Relaxed structures: MgTe2

In MgTe2, every Te atom was replaced by S or Se. Each began in the structure of MgTe2, and the atoms and the lattice relaxed within its symmetry.

MgTe2 (Pnnm), relaxed in r2SCAN (our DFT code):
{"group": "Pnnm", "cell": {"a": 5.807, "b": 7.107, "c": 4.44}, "sites": [["Mg", "2a", 0, 0, 0], ["Te", "4g", 0.1908, 0.3835, 0]]}

MgTe2 (Pnnm), relaxed in PBEsol (our DFT code):
{"group": "Pnnm", "cell": {"a": 5.736, "b": 7.034, "c": 4.403}, "sites": [["Mg", "2a", 0, 0, 0], ["Te", "4g", 0.1932, 0.3825, 0]]}

MgTe2 (Pnnm), relaxed in LDA (Quantum ESPRESSO):
{"group": "Pnnm", "cell": {"a": 5.683, "b": 6.974, "c": 4.346}, "sites": [["Mg", "2a", 0, 0, 0], ["Te", "4g", 0.1944, 0.3808, 0]]}

MgTe2 (Pnnm), relaxed in r2SCAN+D3(BJ)-ATM (our DFT code):
{"group": "Pnnm", "cell": {"a": 5.779, "b": 7.069, "c": 4.404}, "sites": [["Mg", "2a", 0, 0, 0], ["Te", "4g", 0.191, 0.3828, 0]]}

MgTe2 (Pnnm), relaxed in HISS+SOC (our DFT code):
{"group": "Pnnm", "cell": {"a": 5.789, "b": 7.069, "c": 4.423}, "sites": [["Mg", "2a", 0, 0, 0], ["Te", "4g", 0.1892, 0.3844, 0]]}

MgS2 (Pnnm), relaxed in r2SCAN (our DFT code):
{"group": "Pnnm", "cell": {"a": 4.933, "b": 6.112, "c": 3.869}, "sites": [["Mg", "2a", 0, 0, 0], ["S", "4g", 0.1704, 0.3981, 0]]}

MgS2 (Pnnm), relaxed in PBEsol (our DFT code):
{"group": "Pnnm", "cell": {"a": 4.898, "b": 6.072, "c": 3.86}, "sites": [["Mg", "2a", 0, 0, 0], ["S", "4g", 0.1723, 0.398, 0]]}

MgS2 (Pnnm), relaxed in r2SCAN+D3(BJ)-ATM (our DFT code):
{"group": "Pnnm", "cell": {"a": 4.914, "b": 6.086, "c": 3.842}, "sites": [["Mg", "2a", 0, 0, 0], ["S", "4g", 0.1705, 0.3976, 0]]}

MgS2 (Pnnm), relaxed in HISS+SOC (our DFT code):
{"group": "Pnnm", "cell": {"a": 4.914, "b": 6.087, "c": 3.856}, "sites": [["Mg", "2a", 0, 0, 0], ["S", "4g", 0.1686, 0.3987, 0]]}

MgS2 (Pnnm), relaxed in HSE06 (VASP):
{"group": "Pnnm", "cell": {"a": 4.915, "b": 6.09, "c": 3.87}, "sites": [["Mg", "2a", 0, 0, 0], ["S", "4g", 0.1695, 0.399, 0]]}

MgS2 (Pnnm), relaxed in LDA (CP2K):
{"group": "Pnnm", "cell": {"a": 4.862, "b": 6.045, "c": 3.849}, "sites": [["Mg", "2a", 0, 0, 0], ["S", "4g", 0.1727, 0.398, 0]]}

MgSe2 (Pnnm), relaxed in r2SCAN (our DFT code):
{"group": "Pnnm", "cell": {"a": 5.25, "b": 6.49, "c": 4.089}, "sites": [["Mg", "2a", 0, 0, 0], ["Se", "4g", 0.1816, 0.3905, 0]]}

MgSe2 (Pnnm), relaxed in r2SCAN+D3(BJ)-ATM (our DFT code):
{"group": "Pnnm", "cell": {"a": 5.229, "b": 6.461, "c": 4.06}, "sites": [["Mg", "2a", 0, 0, 0], ["Se", "4g", 0.1817, 0.39, 0]]}

MgSe2 (Pnnm), relaxed in HISS+SOC (our DFT code):
{"group": "Pnnm", "cell": {"a": 5.235, "b": 6.462, "c": 4.078}, "sites": [["Mg", "2a", 0, 0, 0], ["Se", "4g", 0.1795, 0.3915, 0]]}

MgSe2 (Pnnm), held on the lattice of MgTe2, relaxed in r2SCAN (our DFT code):
{"group": "Pnnm", "cell": {"a": 5.807, "b": 7.107, "c": 4.44}, "sites": [["Mg", "2a", 0, 0, 0], ["Se", "4g", 0.1716, 0.4001, 0]]}

MgSe2 (Pnnm), held on the lattice of MgTe2, relaxed in PBEsol (our DFT code):
{"group": "Pnnm", "cell": {"a": 5.736, "b": 7.034, "c": 4.403}, "sites": [["Mg", "2a", 0, 0, 0], ["Se", "4g", 0.1742, 0.4001, 0]]}

MgSe2 (Pnnm), held on the lattice of MgTe2, relaxed in r2SCAN+D3(BJ)-ATM (our DFT code):
{"group": "Pnnm", "cell": {"a": 5.779, "b": 7.07, "c": 4.403}, "sites": [["Mg", "2a", 0, 0, 0], ["Se", "4g", 0.1721, 0.3994, 0]]}

MgSe2 (Pnnm), held on the lattice of MgTe2, relaxed in HISS+SOC (our DFT code):
{"group": "Pnnm", "cell": {"a": 5.789, "b": 7.068, "c": 4.424}, "sites": [["Mg", "2a", 0, 0, 0], ["Se", "4g", 0.1689, 0.4005, 0]]}

MgSe2 (Pnnm), held on the lattice of MgTe2, relaxed in HSE06 (VASP):
{"group": "Pnnm", "cell": {"a": 5.78, "b": 7.063, "c": 4.432}, "sites": [["Mg", "2a", 0, 0, 0], ["Se", "4g", 0.1707, 0.4004, 0]]}

MgSe2 (Pnnm), held on the lattice of MgTe2, relaxed in LDA (CP2K):
{"group": "Pnnm", "cell": {"a": 5.724, "b": 7.061, "c": 4.402}, "sites": [["Mg", "2a", 0, 0, 0], ["Se", "4g", 0.1752, 0.4002, 0]]}
